Relaxed structures: CdCrSe2

Films of CdCrSe2 with (11-20) faces were cut to different thicknesses. Each has the bulk's composition, and bare surfaces. Indices refer to the conventional cell of the ordered crystal (R3m). On the cubic axes of the simpler crystal in which Cr and Cd aren't told apart, (11-20) is of the type {110}. The in-plane lattice was held at the bulk's, and all atoms relaxed.

The (11-20) surface of CdCrSe2 (R3m), 4.2 Å film, spin-polarized, relaxed in PBEsol (VASP):
8
Lattice="7.2679 0.0013 0 -2.3738 6.7895 0 0 0 15.0768" pbc="T T F"
Se -0.362 5.331 6.436
Se 3.648 2.831 6.727
Cr 2.882 0.687 7.541
Cd 6.031 3.035 7.541
Cr 1.695 4.082 7.536
Cd 4.844 6.43 7.536
Se 2.461 6.226 8.35
Se 0.825 1.936 8.641

The (11-20) surface of CdCrSe2 (R3m), 6.2 Å film, spin-polarized, relaxed in PBEsol (VASP):
12
Lattice="7.2679 0.0013 0 -2.3738 6.7895 0 0 0 17.1535" pbc="T T F"
Se -1.166 5.996 6.172
Se 3.569 2.365 6.603
Cd 5.849 3.554 6.899
Cr 1.002 6.773 6.987
Se 0.333 2.575 8.577
Cr 2.665 3.449 8.577
Se 2.674 5.913 8.577
Cd -1.973 6.706 8.577
Cr 1.002 6.773 10.167
Cd 5.849 3.554 10.254
Se 3.569 2.365 10.55
Se -1.166 5.996 10.982

The (11-20) surface of CdCrSe2 (R3m), 8.3 Å film, spin-polarized, relaxed in PBEsol (VASP):
16
Lattice="7.2679 0.0013 0 -2.3738 6.7895 0 0 0 19.2303" pbc="T T F"
Se 3.643 2.291 6.377
Se -0.687 6.099 6.499
Cd 5.711 3.725 6.975
Cr 3.283 0.489 8.089
Cr 2.46 3.259 8.234
Cd -2.307 6.643 8.447
Se 0.143 2.481 8.558
Se 2.51 5.57 9.061
Se 3.696 2.176 10.169
Se -1.044 5.876 10.673
Cd -1.12 3.248 10.784
Cr 1.273 6.653 10.996
Cr 2.096 3.884 11.142
Cd 6.898 0.331 12.255
Se 0.5 2.704 12.732
Se 2.456 5.685 12.853
